Cu2HgSiSe2STe (Cm)

This crystal was derived from Cu2HgSiSe3Te (Cm) by replacing 33.3% of the Se by S in an ordered pattern.

Structure relaxed by r2SCAN in our DFT code. Relaxed separately: the hybrid HSE06 (VASP) and PBEsol (our DFT code).

Computing times, on virtual CPUs of a shared AMD EPYC server
Method | k-points | One run
r2SCAN (our DFT code) | 5×5×5 | 2.2 min on 1 CPU
r2SCAN (VASP) | 5×5×5 | not given
PBEsol (our DFT code) | 5×5×5 | 65 s on 1 CPU
r2SCAN+D3(BJ) (GPAW) | 5×5×5 | not given
HSE06 (VASP) | 3×3×3 | not given
HSE12s (our DFT code) | 3×3×3 | 2.1 min on 1 CPU
One run is the wall time to compute the 8-atom cell from scratch, at fixed geometry with those k-points, plus any analysis of its bands, orbitals and charges, which differs between methods. Semilocal runs correct the energies, forces and stresses of HSE06 (VASP) and HSE12s (our DFT code) for a coarse k-mesh, and a single run's time leaves them out.

Spin-orbit coupling is left out of the properties listed below, though the crystal holds Hg and Te. The formation energy's elemental references include the S8 molecule. The HSE06 k-mesh is coarse, which can put its gap about 0.05 eV off.

data_Cu2HgSiSe2STe
_symmetry_space_group_name_H-M 'Cm'
_symmetry_Int_Tables_number 8
_cell_length_a 8.184
_cell_length_b 8.171
_cell_length_c 6.76
_cell_angle_alpha 90
_cell_angle_beta 125.77
_cell_angle_gamma 90
loop_
_atom_site_label
_atom_site_fract_x
_atom_site_fract_y
_atom_site_fract_z
Si1 0.0251 0 0.5125
Cu1 0.5 0.2773 0.0107
S1 0.1052 0 0.2588
Se1 0.1392 0.2213 0.7745
Te1 0.6451 0 0.2249
Hg1 0.5 0 0.5066

Band gap (eV): r2SCAN gives 0.30, HSE06 gives 1.03, PBEsol gives 0.02
Formation energy (eV/atom): r2SCAN gives −0.327, HSE06 gives −0.385, PBEsol gives −0.259
Volume per atom (Å³): r2SCAN gives 22.92, HSE06 gives 23.15, PBEsol gives 22.37
Bulk modulus (GPa): PBEsol gives 68
Harmonic-mean electron mass (m_e): r2SCAN gives 0.078
Harmonic-mean hole mass (m_e): r2SCAN gives 0.16

In r2SCAN the gap is direct; the valence edge is mainly Cu d and Se p.

At 0 K, r2SCAN finds no imaginary vibration at the zone centre.